Computed properties of NiCo3Ag3Cu (P-4m2)

This crystal was modelled from IrCo3Ag3Cu (P-4m2; itself made from PtNi3 by substitution) by replacing Ir by Ni.

How was it computed?
Structure relaxed by PBEsol in the program VASP. Also run on that structure: LAK (VASP). Relaxed separately: the machine-learned potential PET-OMat-S.

Computing times, on virtual CPUs of a shared Intel Xeon server
Method | k-points | One run
PBEsol (VASP) | 10×10×5 | not given
LAK (VASP) | 10×10×5 | not given
PET-OMat-S | n/a | under 1 s on 1 CPU
PBEsol+DMFT (w2dynamics) | 12×12×6 | 12 min on 16 CPUs
One run is the wall time to compute the 8-atom cell from scratch, at fixed geometry with those k-points, plus any analysis of its bands, orbitals and charges, which differs between methods. DMFT's k-points and times are for primitive cells, which can have fewer atoms, and one run covers its bands and all the iterations of its loop.

The anisotropy is the energy with the spins across an axis, as a mean over such directions, less that with them along it. Here that axis is the crystal's main axis of symmetry. It is the spin-orbit part alone, with no dipolar or shape energy, for a perfectly ordered crystal at 0 K, from the magnetic force theorem on a finer k-mesh than the one listed (in the first method, 17×17×9). In tests on 17 metals, PBEsol gave the measured sign for 16, but came within a factor of two for only 10. Bulk NiCo3Ag3Cu was computed with parallel spins. At its relaxed geometry under PBEsol, one antiparallel start ends about 225 meV per magnetic atom higher, and no other order was tried.

Where are the atoms?
The crystal is tetragonal, P-4m2 (No. 115), with a = 3.739 Å, c = 7.379 Å. Its sites are Co 2g (1/2, 0, 0.228), 1b (1/2, 1/2, 0); Cu 1a (0, 0, 0); Ag 2g (0, 1/2, 0.242), 1c (1/2, 1/2, 1/2); Ni 1d (0, 0, 1/2).

What is known of its stability?
At 0 K, PET-OMat-S finds almost no stiffness against one strain. In PBEsol it is unstable against its elements.

What does the calculation predict?
Formation energy (eV/atom): PBEsol gives 0.346, PET-OMat-S gives 0.340
Spin moment per atom (μB): PBEsol gives 0.68, LAK gives 0.77
Volume per atom (Å³): PBEsol gives 12.89, PET-OMat-S gives 13.59
Magnetocrystalline anisotropy (positive for an easy axis), in meV/atom: PBEsol gives −0.028

It has no band gap in PBEsol, and the states at the Fermi level are mainly Co d. Dynamical mean-field theory (PBEsol+DMFT in w2dynamics; U = 7.3 eV and J = 0.88 eV on Co d; U = 8.5 eV and J = 0.93 eV on Ni d) describes the paramagnet at 600 K. Such results depend on U and J. The paramagnet is a metal whose quasiparticles are damped, so its mass enhancement is rough. It has a mass enhancement of 7.2 and unscreened d moments of up to 1.6 μB.